Relaxed structures: Ti5MoRu4

In Ti5MoRu4, every Ru atom was replaced by Cu or Rh. Each began in the structure of Ti5MoRu4, and the atoms and the lattice relaxed within its symmetry.

Ti5MoCu4 (P4/mmm), spin-polarized, unstable to distortion according to a learned potential, relaxed in PBEsol:
{"group": "P4/mmm", "cell": {"a": 3.109, "c": 14.814}, "sites": [["Cu", "2h", 0.5, 0.5, 0.1006], ["Cu", "2h", 0.5, 0.5, 0.2972], ["Mo", "1d", 0.5, 0.5, 0.5], ["Ti", "1a", 0, 0, 0], ["Ti", "2g", 0, 0, 0.1978], ["Ti", "2g", 0, 0, 0.4004]]}

Ti5MoCu4 (P4/mmm), spin-polarized, unstable to distortion according to a learned potential, relaxed in HSE06 (doubtful):
{"group": "P4/mmm", "cell": {"a": 3.119, "c": 15.365}, "sites": [["Cu", "2h", 0.5, 0.5, 0.0984], ["Cu", "2h", 0.5, 0.5, 0.3031], ["Mo", "1d", 0.5, 0.5, 0.5], ["Ti", "1a", 0, 0, 0], ["Ti", "2g", 0, 0, 0.1981], ["Ti", "2g", 0, 0, 0.4028]]}

Ti5MoRh4 (P4/mmm), relaxed in PBEsol:
{"group": "P4/mmm", "cell": {"a": 3.112, "c": 15.092}, "sites": [["Mo", "1d", 0.5, 0.5, 0.5], ["Rh", "2h", 0.5, 0.5, 0.0986], ["Rh", "2h", 0.5, 0.5, 0.2938], ["Ti", "1a", 0, 0, 0], ["Ti", "2g", 0, 0, 0.199], ["Ti", "2g", 0, 0, 0.4015]]}

Ti5MoRh4 (P4/mmm), relaxed in HSE06:
{"group": "P4/mmm", "cell": {"a": 3.12, "c": 15.201}, "sites": [["Mo", "1d", 0.5, 0.5, 0.5], ["Rh", "2h", 0.5, 0.5, 0.0981], ["Rh", "2h", 0.5, 0.5, 0.2921], ["Ti", "1a", 0, 0, 0], ["Ti", "2g", 0, 0, 0.1995], ["Ti", "2g", 0, 0, 0.4025]]}

Ti5MoCu4 (P4/mmm), held on the lattice of Ti5MoRu4, spin-polarized, relaxed in r2SCAN:
{"group": "P4/mmm", "cell": {"a": 3.073, "c": 15.536}, "sites": [["Cu", "2h", 0.5, 0.5, 0.097], ["Cu", "2h", 0.5, 0.5, 0.3014], ["Mo", "1d", 0.5, 0.5, 0.5], ["Ti", "1a", 0, 0, 0], ["Ti", "2g", 0, 0, 0.1982], ["Ti", "2g", 0, 0, 0.4011]]}

Ti5MoCu4 (P4/mmm), held on the lattice of Ti5MoRu4, spin-polarized, relaxed in PBEsol:
{"group": "P4/mmm", "cell": {"a": 3.053, "c": 15.412}, "sites": [["Cu", "2h", 0.5, 0.5, 0.0983], ["Cu", "2h", 0.5, 0.5, 0.2996], ["Mo", "1d", 0.5, 0.5, 0.5], ["Ti", "1a", 0, 0, 0], ["Ti", "2g", 0, 0, 0.1984], ["Ti", "2g", 0, 0, 0.4013]]}

Ti5MoCu4 (P4/mmm), held on the lattice of Ti5MoRu4, spin-polarized, relaxed in HSE06:
{"group": "P4/mmm", "cell": {"a": 3.06, "c": 15.499}, "sites": [["Cu", "2h", 0.5, 0.5, 0.0974], ["Cu", "2h", 0.5, 0.5, 0.3033], ["Mo", "1d", 0.5, 0.5, 0.5], ["Ti", "1a", 0, 0, 0], ["Ti", "2g", 0, 0, 0.198], ["Ti", "2g", 0, 0, 0.4022]]}
